Relaxed structures: ReSTe

Sheets with different numbers of (0001) layers were taken from layered ReSTe, stacked as in the bulk. Indices refer to the conventional cell of the ordered crystal (P63mc). Each sheet stands free in vacuum, and its atoms and in-plane lattice relaxed.

ReSTe (P63mc), relaxed in PBE+rVV10L (VASP):
{"group": "P6_3mc", "cell": {"a": 3.262, "c": 13.551}, "sites": [["Re", "2b", "1/3", "2/3", 0.7343], ["S", "2b", "1/3", "2/3", 0.1285], ["Te", "2b", "1/3", "2/3", 0.3871]]}

A sheet of ReSTe (P63mc), 1 layer, unstable to distortion according to a learned potential, relaxed in PBE+D3(BJ) (GPAW):
3
Lattice="3.2009 0 0 -1.6004 2.7721 0 0 0 16.5035" pbc="T T F"
S 1.6 0.924 6.468
Re 0 1.848 7.932
Te 1.6 0.924 10.039

A sheet of ReSTe (P63mc), 1 layer, unstable to distortion according to a learned potential, relaxed in PBE+rVV10L (VASP):
3
Lattice="3.2319 0 0 -1.6159 2.7989 0 0 0 16.5035" pbc="T T F"
S 1.616 0.933 6.474
Re 0 1.866 7.929
Te 1.616 0.933 10.037

A sheet of ReSTe (P63mc), 2 layers, relaxed in PBE+D3(BJ) (GPAW):
6
Lattice="3.2101 0 0 -1.605 2.78 0 0 0 23.0646" pbc="T T F"
S 1.605 0.927 6.443
Re 0 1.853 7.902
Te 1.605 0.927 9.986
S 0 1.853 13.078
Re 1.605 0.927 14.527
Te 0 1.853 16.627

A sheet of ReSTe (P63mc), 2 layers, relaxed in PBE+rVV10L (VASP):
6
Lattice="3.2461 0 0 -1.623 2.8112 0 0 0 23.0646" pbc="T T F"
S 1.623 0.937 6.339
Re 0 1.874 7.786
Te 1.623 0.937 9.873
S 0 1.874 13.195
Re 1.623 0.937 14.637
Te 0 1.874 16.733
